Relaxed structures: Si

In pure Si, one Si atom in 32 (site 1 of 4) was replaced by P or Ga. All runs used one cell of 32 atoms, in which the atoms and the lattice relaxed.

P substituting for Si (site 1 of 4) in Si (P-1), 1 in 32, relaxed in PBEsol:
32
Lattice="5.0031 7.4516 -0.0301 6.4068 -0.2346 -6.2591 -2.768 7.3076 -6.2303" pbc="T T T"
Si 4.466 7.3 -11.691
Si 5.194 5.519 -10.313
Si 4.152 9.21 -10.313
Si 6.418 9.872 -9.918
Si 7.643 8.193 -8.88
Si 6.548 11.947 -8.865
Si 3.828 5.102 -8.388
Si 2.786 8.86 -8.385
P 3.472 7.025 -7.056
Si 4.551 3.278 -7.041
Si 2.481 10.796 -7.037
Si 7.061 8.013 -6.657
Si 8.113 4.279 -6.614
Si 0.008 8.103 -6.583
Si 6.055 11.776 -6.618
Si 2.593 2.716 -5.92
Si 8.633 6.446 -5.947
Si 1.551 6.492 -5.921
Si 0.525 10.265 -5.901
Si 5.114 7.481 -5.496
Si 6.177 3.722 -5.435
Si 4.105 11.268 -5.434
Si 5.811 5.66 -4.122
Si 4.795 9.408 -4.127
Si 2.077 2.578 -3.677
Si 8.088 6.31 -3.708
Si 1.074 6.355 -3.655
Si 3.288 0.907 -2.597
Si 2.244 4.642 -2.599
Si 4.507 5.288 -2.177
Si 3.491 9.051 -2.18
Si 4.187 7.222 -0.827

Ga substituting for Si (site 1 of 4) in Si (P-1), 1 in 32, relaxed in PBEsol (doubtful):
32
Lattice="5.1108 7.4051 -0.0029 6.4614 -0.2007 -6.2819 -2.7838 7.2097 -6.2812" pbc="T T T"
Si 4.502 7.238 -11.764
Si 5.198 5.407 -10.404
Si 4.162 9.162 -10.41
Si 6.44 9.769 -9.948
Si 5.459 13.477 -9.937
Si 7.717 8.126 -8.879
Si 6.727 11.826 -8.895
Si 3.878 5.042 -8.491
Si 2.834 8.79 -8.494
Si 4.593 3.272 -7.096
Ga 3.624 6.991 -7.112
Si 2.522 10.677 -7.101
Si 8.232 4.282 -6.646
Si 0.016 7.964 -6.631
Si 7.187 7.984 -6.607
Si 6.158 11.703 -6.636
Si 2.639 2.746 -5.913
Si 1.634 6.447 -5.892
Si 8.797 6.433 -5.916
Si 0.569 10.128 -5.921
Si 6.257 3.751 -5.51
Si 4.19 11.122 -5.512
Si 5.238 7.44 -5.434
Si 5.971 5.645 -4.09
Si 4.907 9.354 -4.09
Si 2.063 2.58 -3.655
Si 0.995 6.263 -3.667
Si 3.351 0.941 -2.613
Si 2.322 4.651 -2.62
Si 4.602 5.275 -2.182
Si 3.544 8.963 -2.181
Si 4.289 7.178 -0.807
